Relaxed structures: SrCuO2

Biaxial strain was applied to SrCuO2 in the (010) plane. Positive strain is tensile. The atoms and the rest of the lattice relaxed, so that the only stress is the imposed one.

SrCuO2 (Cmcm), relaxed in optPBE-vdW (VASP):
{"group": "Cmcm", "cell": {"a": 3.626, "b": 16.336, "c": 3.995}, "sites": [["Cu", "4c", 0, 0.4385, 0.75], ["O", "4c", 0, 0.3206, 0.75], ["O", "4c", 0, 0.4441, 0.25], ["Sr", "4c", 0, 0.1676, 0.75]]}

SrCuO2 (Cmcm), relaxed in WC (SIESTA):
{"group": "Cmcm", "cell": {"a": 3.552, "b": 16.128, "c": 3.923}, "sites": [["Cu", "4c", 0, 0.4386, 0.75], ["O", "4c", 0, 0.3206, 0.75], ["O", "4c", 0, 0.4436, 0.25], ["Sr", "4c", 0, 0.1679, 0.75]]}

SrCuO2 (Cmcm), -1% biaxial strain in the (010) plane, relaxed in r2SCAN (our DFT code):
{"group": "Cmcm", "cell": {"a": 3.561, "b": 16.226, "c": 3.892}, "sites": [["Cu", "4c", 0, 0.4388, 0.75], ["O", "4c", 0, 0.3215, 0.75], ["O", "4c", 0, 0.4447, 0.25], ["Sr", "4c", 0, 0.1678, 0.75]]}

SrCuO2 (Cmcm), -1% biaxial strain in the (010) plane, relaxed in PBEsol (our DFT code):
{"group": "Cmcm", "cell": {"a": 3.542, "b": 16.111, "c": 3.878}, "sites": [["Cu", "4c", 0, 0.4383, 0.75], ["O", "4c", 0, 0.3208, 0.75], ["O", "4c", 0, 0.4446, 0.25], ["Sr", "4c", 0, 0.1678, 0.75]]}

SrCuO2 (Cmcm), -1% biaxial strain in the (010) plane, relaxed in optPBE-vdW (VASP):
{"group": "Cmcm", "cell": {"a": 3.59, "b": 16.445, "c": 3.955}, "sites": [["Cu", "4c", 0, 0.4385, 0.75], ["O", "4c", 0, 0.3207, 0.75], ["O", "4c", 0, 0.4445, 0.25], ["Sr", "4c", 0, 0.168, 0.75]]}

SrCuO2 (Cmcm), -1% biaxial strain in the (010) plane, relaxed in HSE06 (our DFT code):
{"group": "Cmcm", "cell": {"a": 3.568, "b": 16.245, "c": 3.901}, "sites": [["Cu", "4c", 0, 0.4376, 0.75], ["O", "4c", 0, 0.3209, 0.75], ["O", "4c", 0, 0.446, 0.25], ["Sr", "4c", 0, 0.1678, 0.75]]}

SrCuO2 (Cmcm), -1% biaxial strain in the (010) plane, relaxed in WC (SIESTA):
{"group": "Cmcm", "cell": {"a": 3.517, "b": 16.234, "c": 3.884}, "sites": [["Cu", "4c", 0, 0.4386, 0.75], ["O", "4c", 0, 0.3207, 0.75], ["O", "4c", 0, 0.4439, 0.25], ["Sr", "4c", 0, 0.1682, 0.75]]}

SrCuO2 (Cmcm), -2% biaxial strain in the (010) plane, relaxed in r2SCAN (our DFT code):
{"group": "Cmcm", "cell": {"a": 3.525, "b": 16.339, "c": 3.853}, "sites": [["Cu", "4c", 0, 0.4388, 0.75], ["O", "4c", 0, 0.3216, 0.75], ["O", "4c", 0, 0.445, 0.25], ["Sr", "4c", 0, 0.1681, 0.75]]}

SrCuO2 (Cmcm), -2% biaxial strain in the (010) plane, relaxed in PBEsol (our DFT code):
{"group": "Cmcm", "cell": {"a": 3.506, "b": 16.221, "c": 3.839}, "sites": [["Cu", "4c", 0, 0.4383, 0.75], ["O", "4c", 0, 0.3209, 0.75], ["O", "4c", 0, 0.445, 0.25], ["Sr", "4c", 0, 0.1681, 0.75]]}

SrCuO2 (Cmcm), -2% biaxial strain in the (010) plane, relaxed in optPBE-vdW (VASP):
{"group": "Cmcm", "cell": {"a": 3.554, "b": 16.56, "c": 3.915}, "sites": [["Cu", "4c", 0, 0.4386, 0.75], ["O", "4c", 0, 0.3208, 0.75], ["O", "4c", 0, 0.4448, 0.25], ["Sr", "4c", 0, 0.1683, 0.75]]}

SrCuO2 (Cmcm), -2% biaxial strain in the (010) plane, relaxed in HSE06 (our DFT code):
{"group": "Cmcm", "cell": {"a": 3.532, "b": 16.355, "c": 3.861}, "sites": [["Cu", "4c", 0, 0.4377, 0.75], ["O", "4c", 0, 0.3211, 0.75], ["O", "4c", 0, 0.4462, 0.25], ["Sr", "4c", 0, 0.1681, 0.75]]}

SrCuO2 (Cmcm), -2% biaxial strain in the (010) plane, relaxed in WC (SIESTA):
{"group": "Cmcm", "cell": {"a": 3.481, "b": 16.344, "c": 3.844}, "sites": [["Cu", "4c", 0, 0.4385, 0.75], ["O", "4c", 0, 0.3207, 0.75], ["O", "4c", 0, 0.4443, 0.25], ["Sr", "4c", 0, 0.1685, 0.75]]}

SrCuO2 (Cmcm), -3% biaxial strain in the (010) plane, relaxed in r2SCAN (our DFT code):
{"group": "Cmcm", "cell": {"a": 3.489, "b": 16.454, "c": 3.814}, "sites": [["Cu", "4c", 0, 0.4388, 0.75], ["O", "4c", 0, 0.3217, 0.75], ["O", "4c", 0, 0.4453, 0.25], ["Sr", "4c", 0, 0.1684, 0.75]]}

SrCuO2 (Cmcm), -3% biaxial strain in the (010) plane, relaxed in PBEsol (our DFT code):
{"group": "Cmcm", "cell": {"a": 3.47, "b": 16.34, "c": 3.8}, "sites": [["Cu", "4c", 0, 0.4381, 0.75], ["O", "4c", 0, 0.3209, 0.75], ["O", "4c", 0, 0.4455, 0.25], ["Sr", "4c", 0, 0.1684, 0.75]]}

SrCuO2 (Cmcm), -3% biaxial strain in the (010) plane, relaxed in optPBE-vdW (VASP):
{"group": "Cmcm", "cell": {"a": 3.517, "b": 16.68, "c": 3.875}, "sites": [["Cu", "4c", 0, 0.4385, 0.75], ["O", "4c", 0, 0.3208, 0.75], ["O", "4c", 0, 0.4452, 0.25], ["Sr", "4c", 0, 0.1686, 0.75]]}

SrCuO2 (Cmcm), -3% biaxial strain in the (010) plane, relaxed in HSE06 (our DFT code):
{"group": "Cmcm", "cell": {"a": 3.496, "b": 16.47, "c": 3.822}, "sites": [["Cu", "4c", 0, 0.4378, 0.75], ["O", "4c", 0, 0.3212, 0.75], ["O", "4c", 0, 0.4465, 0.25], ["Sr", "4c", 0, 0.1684, 0.75]]}

SrCuO2 (Cmcm), -3% biaxial strain in the (010) plane, relaxed in WC (SIESTA):
{"group": "Cmcm", "cell": {"a": 3.446, "b": 16.458, "c": 3.805}, "sites": [["Cu", "4c", 0, 0.4384, 0.75], ["O", "4c", 0, 0.3206, 0.75], ["O", "4c", 0, 0.4447, 0.25], ["Sr", "4c", 0, 0.1688, 0.75]]}

SrCuO2 (Cmcm), -3% biaxial strain in the (010) plane, other dimensions held, relaxed in r2SCAN (our DFT code):
{"group": "Cmcm", "cell": {"a": 3.489, "b": 16.12, "c": 3.814}, "sites": [["Cu", "4c", 0, 0.4384, 0.75], ["O", "4c", 0, 0.3206, 0.75], ["O", "4c", 0, 0.4446, 0.25], ["Sr", "4c", 0, 0.1684, 0.75]]}

SrCuO2 (Cmcm), -3% biaxial strain in the (010) plane, other dimensions held, relaxed in PBEsol (our DFT code):
{"group": "Cmcm", "cell": {"a": 3.47, "b": 16.003, "c": 3.8}, "sites": [["Cu", "4c", 0, 0.4379, 0.75], ["O", "4c", 0, 0.3199, 0.75], ["O", "4c", 0, 0.4446, 0.25], ["Sr", "4c", 0, 0.1684, 0.75]]}

SrCuO2 (Cmcm), -3% biaxial strain in the (010) plane, other dimensions held, relaxed in optPBE-vdW (VASP):
{"group": "Cmcm", "cell": {"a": 3.517, "b": 16.336, "c": 3.875}, "sites": [["Cu", "4c", 0, 0.4382, 0.75], ["O", "4c", 0, 0.3199, 0.75], ["O", "4c", 0, 0.4444, 0.25], ["Sr", "4c", 0, 0.1686, 0.75]]}

SrCuO2 (Cmcm), -3% biaxial strain in the (010) plane, other dimensions held, relaxed in HSE06 (our DFT code):
{"group": "Cmcm", "cell": {"a": 3.496, "b": 16.14, "c": 3.822}, "sites": [["Cu", "4c", 0, 0.4372, 0.75], ["O", "4c", 0, 0.3201, 0.75], ["O", "4c", 0, 0.4459, 0.25], ["Sr", "4c", 0, 0.1684, 0.75]]}

SrCuO2 (Cmcm), -3% biaxial strain in the (010) plane, other dimensions held, relaxed in WC (SIESTA):
{"group": "Cmcm", "cell": {"a": 3.446, "b": 16.127, "c": 3.805}, "sites": [["Cu", "4c", 0, 0.4382, 0.75], ["O", "4c", 0, 0.3198, 0.75], ["O", "4c", 0, 0.4439, 0.25], ["Sr", "4c", 0, 0.1688, 0.75]]}
